Relaxed structures: TiGa2

Films of TiGa2 with (001) faces were cut to different thicknesses. Each has the bulk's composition, and bare surfaces. The in-plane lattice was held at the bulk's, and all atoms relaxed.

TiGa2 (I41/amd), relaxed in r2SCAN:
{"group": "I4_1/amd", "origin": 2, "cell": {"a": 3.905, "c": 24.225}, "sites": [["Ga", "8e", 0, 0.25, 0.1255], ["Ga", "8e", 0, 0.25, 0.2865], ["Ti", "8e", 0, 0.25, 0.7989]]}

TiGa2 (I41/amd), relaxed in PBEsol:
{"group": "I4_1/amd", "origin": 2, "cell": {"a": 3.881, "c": 24.113}, "sites": [["Ga", "8e", 0, 0.25, 0.1244], ["Ga", "8e", 0, 0.25, 0.7866], ["Ti", "8e", 0, 0.25, 0.2988]]}

The (001) surface of TiGa2 (I41/amd), 6.0 Å film, relaxed in r2SCAN:
6
Lattice="3.9052 0 0 0 3.9052 0 0 0 17.2631" pbc="T T F"
Ga 0 0 6.455
Ti 1.953 1.953 6.812
Ga 1.953 0 8.632
Ga 0 1.953 8.632
Ti 1.953 1.953 10.451
Ga 0 0 10.808

The (001) surface of TiGa2 (I41/amd), 6.0 Å film, relaxed in PBEsol:
6
Lattice="3.8813 0 0 0 3.8813 0 0 0 17.2631" pbc="T T F"
Ga 0 0 6.457
Ti 1.941 1.941 6.821
Ga 1.941 0 8.632
Ga 0 1.941 8.631
Ti 1.941 1.941 10.442
Ga 0 0 10.806

The (001) surface of TiGa2 (I41/amd), 12.1 Å film, relaxed in r2SCAN:
12
Lattice="3.9052 0 0 0 3.9052 0 0 0 23.2915" pbc="T T F"
Ga 0 0 6.429
Ti 1.953 1.953 6.805
Ga 1.953 0 8.596
Ga 0 1.953 8.604
Ti 1.953 1.953 10.483
Ga 0 0 10.744
Ga 0 1.953 12.547
Ti 1.953 0 12.809
Ga 0 0 14.688
Ga 1.953 1.953 14.695
Ti 1.953 0 16.487
Ga 0 1.953 16.862

The (001) surface of TiGa2 (I41/amd), 12.1 Å film, relaxed in PBEsol:
12
Lattice="3.8813 0 0 0 3.8813 0 0 0 23.2915" pbc="T T F"
Ga 0 0 6.448
Ti 1.941 1.941 6.828
Ga 1.941 0 8.608
Ga 0 1.941 8.62
Ti 1.941 1.941 10.487
Ga 0 0 10.747
Ga 0 1.941 12.545
Ti 1.941 0 12.804
Ga 0 0 14.672
Ga 1.941 1.941 14.683
Ti 1.941 0 16.463
Ga 0 1.941 16.844

The (001) surface of TiGa2 (I41/amd), 18.1 Å film, relaxed in r2SCAN:
18
Lattice="3.9052 0 0 0 3.9052 0 0 0 29.3199" pbc="T T F"
Ga 0 0 6.415
Ti 1.953 1.953 6.789
Ga 1.953 0 8.577
Ga 0 1.953 8.589
Ti 1.953 1.953 10.466
Ga 0 0 10.728
Ga 0 1.953 12.515
Ti 1.953 0 12.814
Ga 0 0 14.647
Ga 1.953 1.953 14.673
Ti 1.953 0 16.506
Ga 0 1.953 16.805
Ga 1.953 1.953 18.592
Ti 0 0 18.854
Ga 1.953 0 20.743
Ga 0 1.953 20.731
Ti 0 0 22.531
Ga 1.953 1.953 22.905

The (001) surface of TiGa2 (I41/amd), 18.1 Å film, relaxed in PBEsol:
18
Lattice="3.8813 0 0 0 3.8813 0 0 0 29.3199" pbc="T T F"
Ga 0 0 6.449
Ti 1.941 1.941 6.829
Ga 1.941 0 8.606
Ga 0 1.941 8.62
Ti 1.941 1.941 10.487
Ga 0 0 10.744
Ga 0 1.941 12.528
Ti 1.941 0 12.821
Ga 0 0 14.645
Ga 1.941 1.941 14.675
Ti 1.941 0 16.499
Ga 0 1.941 16.792
Ga 1.941 1.941 18.576
Ti 0 0 18.832
Ga 1.941 0 20.714
Ga 0 1.941 20.7
Ti 0 0 22.491
Ga 1.941 1.941 22.871
